Crystal record: Pb3GeO8 (Immm)

Pb3GeO8 was modelled from PbO2 (P42/mnm) by replacing 25% of the Pb by Ge in an ordered pattern.

Structure relaxed by PBEsol in the program VASP. Relaxed separately: the machine-learned potential PET-OMAD-S and PBE (GPAW).

Computing times, on virtual CPUs of a shared server
Method | k-points | One run
PBEsol (VASP) | 6×6×6 | not given
PBE (GPAW) | 6×6×6 | 2.2 min on 6 CPUs
PET-OMAD-S | n/a | under 1 s on 1 CPU
One run is the wall time to compute the 12-atom cell from scratch, at fixed geometry with those k-points, plus any analysis of its bands, orbitals and charges, which differs between methods.

The crystal is orthorhombic, Immm (No. 71), with a = 6.554 Å, b = 6.885 Å, c = 6.887 Å. Its sites are O 4i (0, 0, 0.292), 4j (0, 1/2, 0.197), 8n (0.221, 0.182, 0); Ge 2a (0, 0, 0); Pb 2b (1/2, 0, 0), 4f (0.249, 0, 1/2). Ge has 6 O at 1.92 to 2.01 Å; Pb has 6 O at 2.08 to 2.21 Å.

Method | Formation energy (eV/atom) | Volume per atom (Å³)
PBEsol | −1.080 | 12.95
PET-OMAD-S | n/a | 13.00
PBE | −0.967 | 13.37

It has no band gap in PBEsol.

At 0 K, PBEsol finds a vibration that is very soft or unstable. Its PBEsol energy of mixing from PbO2 and GeO2 in the P42/mnm structure is +60 meV/atom.